In2Ga5P3As4 (R3m)

In2Ga5P3As4 was built from In2Al5P3Sb4 (R3m; itself made from AlSb by substitution) by replacing Sb by As, then replacing Al by Ga.

How was it computed?
We optimised the atoms and lattice with plane-wave PBEsol in our DFT code, keeping the symmetry. For comparison we relaxed it with the hybrid HSE06 (our DFT code) and the machine-learned potential PET-OMAD-S.

Computing times, on virtual CPUs of a shared AMD EPYC server
Method | k-points | One run
PBEsol (our DFT code) | 7×7×7 | 2.9 min on 1 CPU
r2SCAN (VASP) | 7×7×7 | not given
SCAN+rVV10 (VASP) | 7×7×7 | not given
LC-ωPBE (our DFT code) | 4×4×4 | 2.8 min on 6 CPUs
HSE06 (our DFT code) | 7×7×7 | 2 min on 16 CPUs
PET-OMAD-S | n/a | under 1 s on 1 CPU
One run is the wall time to compute the 14-atom cell from scratch, at fixed geometry with those k-points, plus any analysis of its bands, orbitals and charges, which differs between methods. Semilocal runs correct the energies, forces and stresses of LC-ωPBE (our DFT code) for a coarse k-mesh, and a single run's time leaves them out.

The formation energy's elemental references include orthorhombic P.

Where are the atoms?
data_In2Ga5P3As4
_symmetry_space_group_name_H-M 'R3m'
_symmetry_Int_Tables_number 160
_cell_length_a 4.02
_cell_length_b 4.02
_cell_length_c 69.196
_cell_angle_alpha 90
_cell_angle_beta 90
_cell_angle_gamma 120
loop_
_atom_site_label
_atom_site_fract_x
_atom_site_fract_y
_atom_site_fract_z
Ga1 0 0 0.0018
Ga2 0 0 0.8543
Ga3 0 0 0.1431
Ga4 0 0 0.4294
Ga5 0 0 0.7156
P1 0 0 0.3248
P2 0 0 0.8883
P3 0 0 0.1772
In1 0 0 0.2881
In2 0 0 0.5684
As1 0 0 0.6061
As2 0 0 0.4647
As3 0 0 0.751
As4 0 0 0.0373

What does the calculation predict?
Method | Band gap (eV) | Formation energy (eV/atom) | Volume per atom (Å³) | Bulk modulus (GPa)
PBEsol | 0.17 | −0.278 | 23.05 | 69
HSE06 | 0.98 | −0.412 | 23.34 | n/a
PET-OMAD-S | n/a | −0.277 | 23.10 | 65

The PBEsol gap is so narrow that the bands may be crossed or inverted. LC-ωPBE typically makes a semiconductor's gap 4.5 eV too wide. The hybrid LC-ωPBE in our DFT code disagrees on the band gap, giving 5.91 eV.

What is known of its stability?
At 0 K, PBEsol finds no imaginary vibration at the zone centre.